Relaxed structures from a DFT study of In on Sb's site in Sb2Se3 (Pnma)

They can include metastable forms and reference structures, such as a clean host or a free molecule. Learned potentials proposed many of the starting structures, and made any amorphous part.

A periodic cell (InSb23Se36, charge -1, net moment 1 μB), relaxed in HSE06:
60
Lattice="0 0 -11.609 0 -11.9659 0 -12.0115 0 0" pbc="T T T"
Sb -4.331 -8.98 -11.278
Sb -4.335 -0.903 -11.275
Sb -4.257 -4.94 -11.113
Se -10.442 -9.045 -10.928
Se -10.491 -5.043 -10.94
Se -10.466 -1.059 -10.922
Se -6.641 -8.955 -10.137
Se -6.616 -4.965 -10.104
Se -6.647 -0.959 -10.141
Sb -11.639 -11.022 -9.62
Sb -11.651 -7.04 -9.612
Sb -11.67 -3.049 -9.618
Se -3.49 -10.94 -9.446
Se -3.449 -6.955 -9.41
Se -3.468 -2.958 -9.399
Se -9.528 -11.004 -8.004
Se -9.533 -7.014 -8.017
Se -9.548 -3.032 -8.016
Sb -5.568 -10.927 -7.82
Sb -5.561 -6.947 -7.838
Sb -5.581 -2.942 -7.823
Se -0.637 -1.016 -7.256
Se -0.637 -8.99 -7.248
Se -0.638 -5.008 -7.247
Se -4.448 -8.94 -6.449
Se -4.472 -4.934 -6.434
Se -4.453 -0.944 -6.449
Sb -10.28 -9.021 -6.233
Sb -10.278 -5.029 -6.233
Sb -10.284 -1.046 -6.235
Sb -1.727 -6.979 -5.357
Sb -1.729 -2.995 -5.36
Sb -1.733 -10.969 -5.343
Se -7.539 -6.986 -5.204
Se -7.549 -2.999 -5.191
Se -7.568 -10.977 -5.145
Se -11.38 -10.987 -4.313
Se -11.386 -7.002 -4.307
Se -11.382 -3.012 -4.321
Sb -6.435 -4.991 -3.858
Sb -6.477 -8.986 -3.75
Sb -6.476 -0.993 -3.734
Se -2.471 -8.979 -3.56
Se -2.486 -4.989 -3.563
Se -2.476 -1.006 -3.56
Se -8.597 -8.923 -2.213
Se -8.542 -4.97 -2.233
Se -8.597 -1.015 -2.202
Sb -0.336 -8.96 -2.008
Sb -0.356 -4.973 -2.002
Sb -0.342 -0.989 -2.002
Se -5.293 -10.943 -1.539
Se -5.405 -6.959 -1.502
Se -5.402 -2.972 -1.5
Se -1.464 -10.956 -0.628
Se -1.493 -6.969 -0.646
Se -1.501 -2.972 -0.639
Sb -7.758 -6.98 -0.466
Sb -7.752 -2.961 -0.461
In -7.75 -10.944 -0.39

A periodic cell (InSb23Se36, charge -2), relaxed in HSE06:
60
Lattice="0 0 -11.609 0 -11.9659 0 -12.0115 0 0" pbc="T T T"
Sb -4.381 -9.065 -11.338
Sb -4.373 -0.904 -11.318
Sb -4.198 -4.978 -11.055
Se -10.447 -8.982 -10.89
Se -10.465 -5.017 -10.947
Se -10.424 -1.046 -10.888
Se -6.563 -4.99 -10.085
Se -6.579 -8.898 -10.035
Se -6.58 -1.065 -10.034
Sb -11.687 -3.042 -9.66
Sb -11.627 -10.999 -9.624
Sb -11.695 -6.98 -9.639
Se -3.474 -10.964 -9.471
Se -3.358 -6.947 -9.396
Se -3.373 -3.018 -9.389
Se -9.523 -10.976 -8.002
Se -9.574 -6.96 -8.013
Se -9.571 -3.029 -8.014
Sb -5.54 -10.948 -7.856
Sb -5.486 -6.971 -7.877
Sb -5.507 -2.96 -7.873
Se -0.643 -8.958 -7.253
Se -0.642 -0.992 -7.255
Se -0.656 -4.974 -7.191
Se -4.424 -8.976 -6.452
Se -4.427 -0.956 -6.459
Se -4.419 -4.955 -6.389
Sb -10.29 -8.981 -6.234
Sb -10.272 -4.994 -6.216
Sb -10.288 -1.019 -6.238
Sb -1.743 -6.931 -5.367
Sb -1.737 -2.985 -5.377
Sb -1.748 -10.934 -5.348
Se -7.504 -6.996 -5.253
Se -7.505 -3.052 -5.249
Se -7.602 -11.004 -5.146
Se -11.387 -10.963 -4.32
Se -11.401 -6.992 -4.298
Se -11.401 -2.962 -4.296
Sb -6.366 -5.024 -3.938
Sb -6.508 -1.039 -3.759
Sb -6.523 -9 -3.745
Se -2.48 -8.962 -3.546
Se -2.469 -4.963 -3.55
Se -2.475 -0.967 -3.55
Se -8.647 -8.864 -2.271
Se -8.501 -4.996 -2.265
Se -8.622 -1.133 -2.277
Sb -0.339 -8.941 -2.015
Sb -0.324 -4.949 -2.007
Sb -0.339 -0.955 -2.023
Se -5.39 -7.006 -1.537
Se -5.383 -2.978 -1.529
Se -5.436 -10.972 -1.414
Se -1.482 -6.94 -0.656
Se -1.478 -2.952 -0.651
Se -1.452 -10.93 -0.614
Sb -7.748 -7.009 -0.53
Sb -7.747 -2.994 -0.539
In -8.103 -10.976 -0.144

A periodic cell (InSb23Se36), relaxed in DD-RSH-CAM:
60
Lattice="0 0 -11.609 0 -11.9659 0 -12.0115 0 0" pbc="T T T"
Sb -4.264 -8.949 -11.267
Sb -4.264 -0.935 -11.279
Sb -4.299 -4.936 -11.134
Se -10.512 -5.047 -10.951
Se -10.472 -9.034 -10.945
Se -10.497 -1.075 -10.938
Se -6.686 -9.054 -10.262
Se -6.681 -0.86 -10.271
Se -6.659 -4.969 -10.087
Sb -11.65 -11.025 -9.607
Sb -11.659 -7.044 -9.601
Sb -11.681 -3.053 -9.594
Se -3.495 -10.94 -9.431
Se -3.528 -6.984 -9.388
Se -3.55 -2.928 -9.379
Se -9.52 -11.007 -8.011
Se -9.525 -7.019 -8.022
Se -9.54 -3.03 -8.025
Sb -5.593 -10.921 -7.798
Sb -5.64 -6.94 -7.791
Sb -5.662 -2.946 -7.771
Se -0.639 -8.995 -7.261
Se -0.638 -5.011 -7.278
Se -0.644 -1.016 -7.267
Se -4.476 -8.927 -6.423
Se -4.529 -4.935 -6.445
Se -4.481 -0.949 -6.424
Sb -10.282 -9.023 -6.228
Sb -10.287 -5.034 -6.234
Sb -10.286 -1.048 -6.229
Sb -1.731 -6.988 -5.351
Sb -1.732 -2.987 -5.354
Sb -1.729 -10.969 -5.343
Se -7.548 -10.974 -5.162
Se -7.575 -7 -5.155
Se -7.587 -2.973 -5.152
Se -11.375 -10.992 -4.302
Se -11.381 -6.998 -4.308
Se -11.381 -3.024 -4.315
Sb -6.414 -8.988 -3.786
Sb -6.468 -4.991 -3.783
Sb -6.421 -0.993 -3.789
Se -2.471 -8.972 -3.558
Se -2.52 -4.991 -3.566
Se -2.468 -1.012 -3.56
Se -8.584 -4.966 -2.215
Se -8.53 -9.028 -2.147
Se -8.535 -0.912 -2.131
Sb -0.332 -8.95 -1.981
Sb -0.394 -4.973 -1.98
Sb -0.331 -0.996 -1.975
Se -5.008 -10.941 -1.703
Se -5.417 -6.942 -1.493
Se -5.415 -2.983 -1.485
Se -1.46 -10.953 -0.614
In -7.363 -10.945 -0.603
Se -1.537 -6.974 -0.627
Se -1.544 -2.963 -0.627
Sb -7.773 -6.984 -0.417
Sb -7.777 -2.953 -0.417

A periodic cell (InSb23Se36, charge -1, net moment 1 μB), relaxed in DD-RSH-CAM:
60
Lattice="0 0 -11.609 0 -11.9659 0 -12.0115 0 0" pbc="T T T"
Sb -4.323 -8.979 -11.278
Sb -4.326 -0.907 -11.275
Sb -4.249 -4.941 -11.12
Se -10.435 -9.053 -10.935
Se -10.486 -5.045 -10.948
Se -10.461 -1.058 -10.929
Se -6.643 -8.958 -10.128
Se -6.614 -4.965 -10.094
Se -6.648 -0.955 -10.134
Sb -11.651 -11.024 -9.63
Sb -11.661 -7.041 -9.624
Sb -11.681 -3.05 -9.63
Se -3.487 -10.941 -9.438
Se -3.445 -6.955 -9.403
Se -3.466 -2.959 -9.392
Se -9.531 -11.003 -8.011
Se -9.536 -7.014 -8.024
Se -9.551 -3.032 -8.023
Sb -5.576 -10.926 -7.81
Sb -5.569 -6.949 -7.83
Sb -5.59 -2.94 -7.814
Se -0.637 -8.99 -7.259
Se -0.637 -5.008 -7.258
Se -0.637 -1.016 -7.267
Se -4.446 -8.94 -6.438
Se -4.469 -4.933 -6.426
Se -4.452 -0.943 -6.438
Sb -10.275 -9.021 -6.229
Sb -10.273 -5.029 -6.229
Sb -10.279 -1.046 -6.231
Sb -1.733 -6.978 -5.362
Sb -1.734 -2.996 -5.365
Sb -1.738 -10.97 -5.348
Se -7.57 -10.978 -5.157
Se -7.541 -6.987 -5.214
Se -7.553 -2.999 -5.2
Se -11.381 -10.987 -4.302
Se -11.387 -7.003 -4.294
Se -11.383 -3.011 -4.309
Sb -6.426 -4.992 -3.869
Sb -6.469 -8.987 -3.759
Sb -6.468 -0.992 -3.743
Se -2.467 -8.978 -3.553
Se -2.483 -4.989 -3.556
Se -2.471 -1.006 -3.553
Se -8.599 -8.925 -2.22
Se -8.546 -4.969 -2.241
Se -8.596 -1.011 -2.208
Sb -0.325 -8.96 -1.997
Sb -0.346 -4.973 -1.99
Sb -0.331 -0.987 -1.991
Se -5.294 -10.943 -1.549
Se -5.406 -6.959 -1.512
Se -5.404 -2.971 -1.51
Se -1.469 -10.954 -0.618
Se -1.499 -6.968 -0.637
Se -1.505 -2.97 -0.631
Sb -7.764 -6.978 -0.463
Sb -7.759 -2.963 -0.457
In -7.758 -10.942 -0.388

A periodic cell (InSb23Se36, charge -2), relaxed in DD-RSH-CAM:
60
Lattice="0 0 -11.609 0 -11.9659 0 -12.0115 0 0" pbc="T T T"
Sb -4.37 -9.059 -11.322
Sb -4.365 -0.908 -11.302
Sb -4.198 -4.978 -11.088
Se -10.464 -5.021 -10.963
Se -10.444 -8.997 -10.894
Se -10.418 -1.036 -10.893
Se -6.562 -4.991 -10.082
Se -6.591 -8.903 -10.032
Se -6.596 -1.056 -10.03
Sb -11.698 -3.048 -9.674
Sb -11.655 -11.001 -9.633
Sb -11.71 -6.978 -9.646
Se -3.465 -10.963 -9.455
Se -3.367 -6.964 -9.409
Se -3.39 -3.004 -9.397
Se -9.538 -10.971 -8.009
Se -9.573 -6.965 -8.025
Se -9.573 -3.026 -8.024
Sb -5.498 -6.977 -7.866
Sb -5.527 -2.96 -7.862
Sb -5.547 -10.95 -7.844
Se -0.646 -8.957 -7.259
Se -0.642 -0.993 -7.266
Se -0.657 -4.97 -7.194
Se -4.422 -0.96 -6.454
Se -4.417 -8.977 -6.445
Se -4.408 -4.955 -6.393
Sb -10.281 -8.977 -6.234
Sb -10.265 -4.996 -6.219
Sb -10.28 -1.018 -6.239
Sb -1.75 -10.939 -5.35
Sb -1.744 -6.931 -5.361
Sb -1.74 -2.982 -5.372
Se -7.506 -7.003 -5.256
Se -7.599 -11.007 -5.156
Se -7.514 -3.049 -5.249
Se -11.381 -10.959 -4.311
Se -11.393 -6.99 -4.285
Se -11.392 -2.965 -4.288
Sb -6.357 -5.024 -3.949
Sb -6.497 -1.029 -3.751
Sb -6.514 -9.009 -3.743
Se -2.469 -8.963 -3.54
Se -2.464 -4.961 -3.539
Se -2.473 -0.966 -3.538
Se -8.647 -8.87 -2.267
Se -8.512 -4.996 -2.277
Se -8.619 -1.118 -2.273
Sb -0.319 -8.942 -2.006
Sb -0.304 -4.948 -2.003
Sb -0.32 -0.954 -2.021
Se -5.392 -7.002 -1.539
Se -5.383 -2.983 -1.53
Se -5.456 -10.972 -1.43
Se -1.459 -10.932 -0.608
Se -1.477 -6.937 -0.649
Se -1.47 -2.951 -0.642
Sb -7.757 -6.995 -0.518
Sb -7.754 -3.003 -0.53
In -8.1 -10.975 -0.164
